Relaxed structures: In2Al2AsSb3

One point defect at a time was put into In2Al2AsSb3: As-on-Al antisite (next to 2 As and 2 Sb); As-on-Sb antisite (site 1 of 2). The perfect cell has 32 atoms. Its lattice was held, and the atoms relaxed.

A neutral As-on-Al antisite (next to 2 As and 2 Sb) in In2Al2AsSb3 (Pmm2), 32-atom cell, relaxed in PBE (VASP):
{"group": "Fmm2", "cell": {"a": 17.803, "b": 17.9, "c": 12.593}, "sites": [["Al", "4a", 0, 0, 0.1335], ["Al", "8b", 0.25, 0.25, 0.1221], ["Al", "8c", 0, 0.2492, 0.1216], ["Al", "8d", 0.2415, 0, 0.138], ["As", "4a", 0, 0, 0.6459], ["As", "8d", 0.1202, 0, 0.2401], ["As", "8d", 0.1389, 0, 0.7396], ["In", "16e", 0.1264, 0.1175, 0.3711], ["In", "16e", 0.1275, 0.1182, 0.8683], ["Sb", "8c", 0, 0.1203, 0.5088], ["Sb", "8c", 0, 0.1215, 0.0043], ["Sb", "16e", 0.1248, 0.2492, 0.2424], ["Sb", "16e", 0.2494, 0.1215, 0.0111]]}

A neutral As-on-Sb antisite (site 1 of 2) in In2Al2AsSb3 (Pmm2), 32-atom cell, relaxed in PBE (VASP):
32
Lattice="-8.9013 0 -6.2966 8.9013 0 -6.2966 0 -8.9498 -6.2966" pbc="T T T"
Al 2.225 -8.81 -15.87
Al -2.232 -8.948 -15.775
Sb 0.021 -8.932 -14.296
Sb 4.43 -8.932 -14.296
As 0.015 -4.497 -14.322
Sb -4.465 -8.935 -14.242
In -0.014 -6.6 -12.653
In 4.465 -6.6 -12.653
In 0.019 -2.368 -12.665
In -4.546 -6.599 -12.565
Sb -2.247 -6.652 -10.897
Sb 6.698 -6.652 -10.897
As -6.676 -6.641 -10.892
Sb 2.225 -6.645 -10.901
Sb -2.223 -2.304 -10.906
Sb 2.225 -2.25 -10.89
Al -2.219 -8.948 -9.479
Al -6.676 -4.591 -9.382
Al -2.22 -4.485 -9.286
Al 2.225 -4.454 -9.291
Al 6.67 -4.485 -9.286
As -4.466 -4.497 -8.025
As 0.017 -4.495 -7.971
As 4.434 -4.495 -7.971
Sb 0.014 -8.935 -7.945
In -4.469 -2.368 -6.368
In 0.013 -2.341 -6.367
In 4.438 -2.341 -6.367
In 0.095 -6.599 -6.268
Sb -2.228 -2.304 -4.61
Sb 2.225 -2.333 -4.6
Al 2.225 -0.013 -3.19
